Crystal record: Pb3PtS7Te (R3m)

Pb3PtS7Te was derived from Sn3PtS7Te (R3m; itself made from SnS2 by substitution) by replacing Sn by Pb.

Our DFT code relaxed the cell in r2SCAN, with our DFT code's soft PAW datasets, plane waves to 500 eV, Gaussian smearing of 0.02 eV. That geometry also served for G0W0@r2SCAN (VASP).

Computing times, on virtual CPUs of a shared AMD EPYC server
Method | k-points | One run
r2SCAN (our DFT code) | 4×4×4 | 84 s on 1 CPU
r2SCAN+rVV10 (our DFT code) | 4×4×4 | 42 s on 1 CPU
MS-PBEl (VASP) | 4×4×4 | not given
HSE06 (our DFT code) | 2×2×2 | 77 s on 1 CPU
Hartree-Fock (VASP) | 2×2×2 | not given
G0W0@r2SCAN (VASP) | 2×2×2 | not given
evGW0@r2SCAN (VASP) | 2×2×2 | not given
One run is the wall time to compute the 12-atom cell from scratch, at fixed geometry with those k-points, plus any analysis of its bands, orbitals and charges, which differs between methods. Semilocal runs correct the energies, forces and stresses of HSE06 (our DFT code) and Hartree-Fock (VASP) for a coarse k-mesh, and a single run's time leaves them out.

An atom moved by 1.1 Å as the cell relaxed, so its bonds may not be those that it was built with. The cell's proportions changed by 24% as it relaxed. The G0W0@r2SCAN gap is rough, as its basis and k-mesh aren't fully converged. Spin-orbit coupling is left out of the properties listed below, though the crystal holds Pb, Pt and Te. The formation energy's elemental references include the S8 molecule.

data_Pb3PtS7Te
_symmetry_space_group_name_H-M 'R3m'
_symmetry_Int_Tables_number 160
_cell_length_a 7.219
_cell_length_b 7.219
_cell_length_c 21.43
_cell_angle_alpha 90
_cell_angle_beta 90
_cell_angle_gamma 120
loop_
_atom_site_label
_atom_site_fract_x
_atom_site_fract_y
_atom_site_fract_z
S1 0.1767 0.3534 0.2131
S2 0 0 0.3874
S3 0.3394 0.1697 0.0103
Pb1 0.5035 0.007 0.1264
Te1 0 0 0.9559
Pt1 0 0 0.6072

Method | Band gap (eV) | Formation energy (eV/atom) | Volume per atom (Å³) | Harmonic-mean electron mass (m_e)
r2SCAN | 0.43 | −0.253 | 26.87 | 0.675
G0W0@r2SCAN | 1.22 | n/a | n/a | n/a

In r2SCAN the gap is direct; the valence edge is mainly S p; the conduction edge is mainly S p and Pt d. The self-consistent evGW0@r2SCAN in the program VASP gives a band gap of 1.30 eV. Hartree-Fock typically makes a semiconductor's gap 5.9 eV too wide. Hartree-Fock in the program VASP disagrees on the band gap, giving 6.81 eV. MS-PBEl in the program VASP disagrees on the formation energy, giving −0.084 eV/atom.

At 0 K, r2SCAN finds a vibration that is very soft or unstable, though local-orbital rev-vdW-DF2 in the program CP2K finds no imaginary vibration at the zone centre.